Relaxed structures: Zr2Ni12Si7

In Zr2Ni12Si7, one Si atom in 14 (6-fold site) was replaced by Ge, As or Sb. All runs used one cell of 42 atoms, in which the atoms and the lattice relaxed.

Zr2Ni12Si7 (P-3), relaxed in HSEsol:
{"group": "P-3", "cell": {"a": 9.128, "c": 3.442}, "sites": [["Ni", "6g", 0.0569, 0.6177, 0.2513], ["Ni", "6g", 0.1118, 0.8516, 0.7496], ["Si", "1a", 0, 0, 0], ["Si", "6g", 0.119, 0.4075, 0.2486], ["Zr", "2d", "1/3", "2/3", 0.7451]]}

Ge substituting for Si (6-fold site) in Zr2Ni12Si7 (P-3), 1 in 14, relaxed in r2SCAN:
{"group": "P-3", "cell": {"a": 9.165, "c": 7.093}, "sites": [["Ge", "1a", 0, 0, 0], ["Ni", "6g", 0.0555, 0.6176, 0.6255], ["Ni", "6g", 0.0557, 0.618, 0.1261], ["Ni", "6g", 0.1141, 0.8518, 0.3762], ["Ni", "6g", 0.1171, 0.8479, 0.8736], ["Si", "1b", 0, 0, 0.5], ["Si", "6g", 0.1191, 0.4091, 0.6239], ["Si", "6g", 0.1193, 0.4091, 0.1252], ["Zr", "2d", "1/3", "2/3", 0.3733], ["Zr", "2d", "1/3", "2/3", 0.8735]]}

Ge substituting for Si (6-fold site) in Zr2Ni12Si7 (P-3), 1 in 14, relaxed in PBEsol:
{"group": "P-3", "cell": {"a": 9.146, "c": 7.054}, "sites": [["Ge", "1a", 0, 0, 0], ["Ni", "6g", 0.0553, 0.4378, 0.3747], ["Ni", "6g", 0.0555, 0.4377, 0.8741], ["Ni", "6g", 0.1138, 0.2619, 0.6252], ["Ni", "6g", 0.1168, 0.2686, 0.1275], ["Si", "1b", 0, 0, 0.5], ["Si", "6g", 0.1199, 0.7102, 0.3767], ["Si", "6g", 0.1201, 0.7105, 0.8753], ["Zr", "2d", "1/3", "2/3", 0.1267], ["Zr", "2d", "1/3", "2/3", 0.6269]]}

Ge substituting for Si (6-fold site) in Zr2Ni12Si7 (P-3), 1 in 14, relaxed in HSEsol:
{"group": "P-3", "cell": {"a": 9.148, "c": 6.888}, "sites": [["Ge", "1a", 0, 0, 0], ["Ni", "6g", 0.0569, 0.6174, 0.6252], ["Ni", "6g", 0.0571, 0.6177, 0.126], ["Ni", "6g", 0.1115, 0.8513, 0.3751], ["Ni", "6g", 0.1148, 0.8477, 0.8731], ["Si", "1b", 0, 0, 0.5], ["Si", "6g", 0.1191, 0.4081, 0.1249], ["Si", "6g", 0.1191, 0.4082, 0.6233], ["Zr", "2d", "1/3", "2/3", 0.3724], ["Zr", "2d", "1/3", "2/3", 0.8727]]}

Ge substituting for Si (6-fold site) in Zr2Ni12Si7 (P-3), 1 in 14, relaxed in HSE06:
{"group": "P-3", "cell": {"a": 9.223, "c": 6.944}, "sites": [["Ge", "1a", 0, 0, 0], ["Ni", "6g", 0.0572, 0.6175, 0.6251], ["Ni", "6g", 0.0574, 0.6178, 0.1262], ["Ni", "6g", 0.1115, 0.8512, 0.3755], ["Ni", "6g", 0.115, 0.8472, 0.8735], ["Si", "1b", 0, 0, 0.5], ["Si", "6g", 0.1191, 0.4083, 0.1251], ["Si", "6g", 0.1192, 0.4084, 0.6234], ["Zr", "2d", "1/3", "2/3", 0.3723], ["Zr", "2d", "1/3", "2/3", 0.8727]]}

As substituting for Si (6-fold site) in Zr2Ni12Si7 (P-3), 1 in 14, relaxed in r2SCAN:
{"group": "P-3", "cell": {"a": 9.156, "c": 7.114}, "sites": [["As", "1a", 0, 0, 0], ["Ni", "6g", 0.0556, 0.4374, 0.374], ["Ni", "6g", 0.0558, 0.4373, 0.8745], ["Ni", "6g", 0.1149, 0.2629, 0.6231], ["Ni", "6g", 0.1162, 0.2661, 0.1281], ["Si", "1b", 0, 0, 0.5], ["Si", "6g", 0.1185, 0.7091, 0.376], ["Si", "6g", 0.1194, 0.7098, 0.8751], ["Zr", "2d", "1/3", "2/3", 0.1266], ["Zr", "2d", "1/3", "2/3", 0.6265]]}

As substituting for Si (6-fold site) in Zr2Ni12Si7 (P-3), 1 in 14, relaxed in PBEsol:
{"group": "P-3", "cell": {"a": 9.136, "c": 7.074}, "sites": [["As", "1a", 0, 0, 0], ["Ni", "6g", 0.0555, 0.6181, 0.6258], ["Ni", "6g", 0.0555, 0.6182, 0.1253], ["Ni", "6g", 0.1146, 0.8521, 0.3755], ["Ni", "6g", 0.1158, 0.8504, 0.8711], ["Si", "1b", 0, 0, 0.5], ["Si", "6g", 0.1194, 0.41, 0.6235], ["Si", "6g", 0.1202, 0.4101, 0.1245], ["Zr", "2d", "1/3", "2/3", 0.3733], ["Zr", "2d", "1/3", "2/3", 0.8733]]}

As substituting for Si (6-fold site) in Zr2Ni12Si7 (P-3), 1 in 14, relaxed in HSEsol:
{"group": "P-3", "cell": {"a": 9.14, "c": 6.904}, "sites": [["As", "1a", 0, 0, 0], ["Ni", "6g", 0.0571, 0.439, 0.374], ["Ni", "6g", 0.0573, 0.4391, 0.875], ["Ni", "6g", 0.1123, 0.2607, 0.6241], ["Ni", "6g", 0.1141, 0.2633, 0.1286], ["Si", "1b", 0, 0, 0.5], ["Si", "6g", 0.1186, 0.7097, 0.3765], ["Si", "6g", 0.119, 0.7107, 0.8753], ["Zr", "2d", "1/3", "2/3", 0.1272], ["Zr", "2d", "1/3", "2/3", 0.6278]]}

As substituting for Si (6-fold site) in Zr2Ni12Si7 (P-3), 1 in 14, relaxed in HSE06:
{"group": "P-3", "cell": {"a": 9.214, "c": 6.961}, "sites": [["As", "1a", 0, 0, 0], ["Ni", "6g", 0.0574, 0.6182, 0.626], ["Ni", "6g", 0.0576, 0.6183, 0.1251], ["Ni", "6g", 0.1123, 0.8514, 0.3762], ["Ni", "6g", 0.1143, 0.8505, 0.8718], ["Si", "1b", 0, 0, 0.5], ["Si", "6g", 0.1187, 0.409, 0.6236], ["Si", "6g", 0.119, 0.4085, 0.1248], ["Zr", "2d", "1/3", "2/3", 0.3721], ["Zr", "2d", "1/3", "2/3", 0.8727]]}

Sb substituting for Si (6-fold site) in Zr2Ni12Si7 (P-3), 1 in 14, relaxed in r2SCAN:
{"group": "P-3", "cell": {"a": 9.204, "c": 7.13}, "sites": [["Ni", "6g", 0.0557, 0.6175, 0.376], ["Ni", "6g", 0.0561, 0.6184, 0.8732], ["Ni", "6g", 0.1139, 0.8522, 0.6244], ["Ni", "6g", 0.1229, 0.8394, 0.1304], ["Sb", "1a", 0, 0, 0], ["Si", "1b", 0, 0, 0.5], ["Si", "6g", 0.1189, 0.4106, 0.3789], ["Si", "6g", 0.1198, 0.4114, 0.8739], ["Zr", "2d", "1/3", "2/3", 0.1268], ["Zr", "2d", "1/3", "2/3", 0.6271]]}

Sb substituting for Si (6-fold site) in Zr2Ni12Si7 (P-3), 1 in 14, relaxed in PBEsol:
{"group": "P-3", "cell": {"a": 9.181, "c": 7.093}, "sites": [["Ni", "6g", 0.0556, 0.4382, 0.3762], ["Ni", "6g", 0.0557, 0.4376, 0.8734], ["Ni", "6g", 0.1135, 0.2612, 0.6259], ["Ni", "6g", 0.1225, 0.2828, 0.1315], ["Sb", "1a", 0, 0, 0], ["Si", "1b", 0, 0, 0.5], ["Si", "6g", 0.1198, 0.7086, 0.3795], ["Si", "6g", 0.1207, 0.7087, 0.8744], ["Zr", "2d", "1/3", "2/3", 0.127], ["Zr", "2d", "1/3", "2/3", 0.6273]]}

Sb substituting for Si (6-fold site) in Zr2Ni12Si7 (P-3), 1 in 14, relaxed in HSEsol:
{"group": "P-3", "cell": {"a": 9.193, "c": 6.909}, "sites": [["Ni", "6g", 0.0572, 0.4393, 0.8728], ["Ni", "6g", 0.0576, 0.4401, 0.3769], ["Ni", "6g", 0.111, 0.2589, 0.626], ["Ni", "6g", 0.1205, 0.2804, 0.1303], ["Sb", "1a", 0, 0, 0], ["Si", "1b", 0, 0, 0.5], ["Si", "6g", 0.1191, 0.7094, 0.3797], ["Si", "6g", 0.1192, 0.7087, 0.8739], ["Zr", "2d", "1/3", "2/3", 0.1276], ["Zr", "2d", "1/3", "2/3", 0.6282]]}

Sb substituting for Si (6-fold site) in Zr2Ni12Si7 (P-3), 1 in 14, relaxed in HSE06:
{"group": "P-3", "cell": {"a": 9.269, "c": 6.964}, "sites": [["Ni", "6g", 0.0575, 0.618, 0.8726], ["Ni", "6g", 0.0578, 0.6175, 0.377], ["Ni", "6g", 0.111, 0.852, 0.6257], ["Ni", "6g", 0.1208, 0.8398, 0.1298], ["Sb", "1a", 0, 0, 0], ["Si", "1b", 0, 0, 0.5], ["Si", "6g", 0.1192, 0.4108, 0.8738], ["Si", "6g", 0.1193, 0.4099, 0.3795], ["Zr", "2d", "1/3", "2/3", 0.1276], ["Zr", "2d", "1/3", "2/3", 0.6283]]}
